Relaxed structures: Nb2GaC

In Nb2GaC, one C atom in 8 was replaced by F, Se or Br. All runs used one cell of 32 atoms, in which the atoms and the lattice relaxed.

F substituting for C in Nb2GaC (P63/mmc), 1 in 8, relaxed in r2SCAN:
{"group": "P-3m1", "cell": {"a": 6.185, "c": 13.973}, "sites": [["C", "1b", 0, 0, 0.5], ["C", "3e", 0, 0.5, 0], ["C", "3f", 0, 0.5, 0.5], ["F", "1a", 0, 0, 0], ["Ga", "2d", "1/3", "2/3", 0.7428], ["Ga", "6i", 0.1697, 0.3393, 0.2526], ["Nb", "2d", "1/3", "2/3", 0.0874], ["Nb", "2d", "1/3", "2/3", 0.4115], ["Nb", "6i", 0.1663, 0.3327, 0.5895], ["Nb", "6i", 0.178, 0.356, 0.8994]]}

F substituting for C in Nb2GaC (P63/mmc), 1 in 8, relaxed in PBEsol:
{"group": "P-3m1", "cell": {"a": 6.152, "c": 13.851}, "sites": [["C", "1b", 0, 0, 0.5], ["C", "3e", 0, 0.5, 0], ["C", "3f", 0, 0.5, 0.5], ["F", "1a", 0, 0, 0], ["Ga", "2d", "1/3", "2/3", 0.7435], ["Ga", "6i", 0.1691, 0.3383, 0.2523], ["Nb", "2d", "1/3", "2/3", 0.0879], ["Nb", "2d", "1/3", "2/3", 0.4117], ["Nb", "6i", 0.1664, 0.3327, 0.5893], ["Nb", "6i", 0.1771, 0.3543, 0.9005]]}

F substituting for C in Nb2GaC (P63/mmc), 1 in 8, relaxed in r2SCAN+SOC:
{"group": "P-3m1", "cell": {"a": 6.188, "c": 13.968}, "sites": [["C", "1b", 0, 0, 0.5], ["C", "3e", 0, 0.5, 0], ["C", "3f", 0, 0.5, 0.5], ["F", "1a", 0, 0, 0], ["Ga", "2d", "1/3", "2/3", 0.7428], ["Ga", "6i", 0.1697, 0.3395, 0.2526], ["Nb", "2d", "1/3", "2/3", 0.0874], ["Nb", "2d", "1/3", "2/3", 0.4116], ["Nb", "6i", 0.1663, 0.3327, 0.5894], ["Nb", "6i", 0.1781, 0.3561, 0.8994]]}

Se substituting for C in Nb2GaC (P63/mmc), 1 in 8, relaxed in r2SCAN:
{"group": "P-3m1", "cell": {"a": 6.381, "c": 13.593}, "sites": [["C", "1b", 0, 0, 0.5], ["C", "3e", 0, 0.5, 0], ["C", "3f", 0, 0.5, 0.5], ["Ga", "2d", "1/3", "2/3", 0.7407], ["Ga", "6i", 0.173, 0.346, 0.2526], ["Nb", "2d", "1/3", "2/3", 0.0868], ["Nb", "2d", "1/3", "2/3", 0.4138], ["Nb", "6i", 0.1656, 0.3313, 0.5885], ["Nb", "6i", 0.1818, 0.3637, 0.8999], ["Se", "1a", 0, 0, 0]]}

Se substituting for C in Nb2GaC (P63/mmc), 1 in 8, relaxed in PBEsol:
{"group": "P-3m1", "cell": {"a": 6.342, "c": 13.494}, "sites": [["C", "1b", 0, 0, 0.5], ["C", "3e", 0, 0.5, 0], ["C", "3f", 0, 0.5, 0.5], ["Ga", "2d", "1/3", "2/3", 0.7411], ["Ga", "6i", 0.1716, 0.3432, 0.2524], ["Nb", "2d", "1/3", "2/3", 0.0873], ["Nb", "2d", "1/3", "2/3", 0.4136], ["Nb", "6i", 0.1658, 0.3316, 0.5882], ["Nb", "6i", 0.1815, 0.363, 0.901], ["Se", "1a", 0, 0, 0]]}

Se substituting for C in Nb2GaC (P63/mmc), 1 in 8, relaxed in r2SCAN+SOC:
{"group": "P-3m1", "cell": {"a": 6.383, "c": 13.587}, "sites": [["C", "1b", 0, 0, 0.5], ["C", "3e", 0, 0.5, 0], ["C", "3f", 0, 0.5, 0.5], ["Ga", "2d", "1/3", "2/3", 0.7407], ["Ga", "6i", 0.173, 0.346, 0.2526], ["Nb", "2d", "1/3", "2/3", 0.0868], ["Nb", "2d", "1/3", "2/3", 0.4138], ["Nb", "6i", 0.1657, 0.3313, 0.5885], ["Nb", "6i", 0.1818, 0.3637, 0.8999], ["Se", "1a", 0, 0, 0]]}

Br substituting for C in Nb2GaC (P63/mmc), 1 in 8, relaxed in r2SCAN:
{"group": "P-3m1", "cell": {"a": 6.302, "c": 13.943}, "sites": [["Br", "1a", 0, 0, 0], ["C", "1b", 0, 0, 0.5], ["C", "3e", 0, 0.5, 0], ["C", "3f", 0, 0.5, 0.5], ["Ga", "2d", "1/3", "2/3", 0.7367], ["Ga", "6i", 0.1739, 0.3478, 0.2549], ["Nb", "2d", "1/3", "2/3", 0.0853], ["Nb", "2d", "1/3", "2/3", 0.4141], ["Nb", "6i", 0.1657, 0.3315, 0.5878], ["Nb", "6i", 0.1866, 0.3731, 0.8938]]}

Br substituting for C in Nb2GaC (P63/mmc), 1 in 8, relaxed in PBEsol:
{"group": "P-3m1", "cell": {"a": 6.253, "c": 13.841}, "sites": [["Br", "1a", 0, 0, 0], ["C", "1b", 0, 0, 0.5], ["C", "3e", 0, 0.5, 0], ["C", "3f", 0, 0.5, 0.5], ["Ga", "2d", "1/3", "2/3", 0.7377], ["Ga", "6i", 0.1725, 0.345, 0.2545], ["Nb", "2d", "1/3", "2/3", 0.0862], ["Nb", "2d", "1/3", "2/3", 0.4139], ["Nb", "6i", 0.1658, 0.3317, 0.5877], ["Nb", "6i", 0.1846, 0.3691, 0.895]]}

Br substituting for C in Nb2GaC (P63/mmc), 1 in 8, relaxed in r2SCAN+SOC:
{"group": "P-3m1", "cell": {"a": 6.306, "c": 13.933}, "sites": [["Br", "1a", 0, 0, 0], ["C", "1b", 0, 0, 0.5], ["C", "3e", 0, 0.5, 0], ["C", "3f", 0, 0.5, 0.5], ["Ga", "2d", "1/3", "2/3", 0.7367], ["Ga", "6i", 0.174, 0.3481, 0.2548], ["Nb", "2d", "1/3", "2/3", 0.0852], ["Nb", "2d", "1/3", "2/3", 0.4142], ["Nb", "6i", 0.1657, 0.3314, 0.5878], ["Nb", "6i", 0.1868, 0.3736, 0.8939]]}
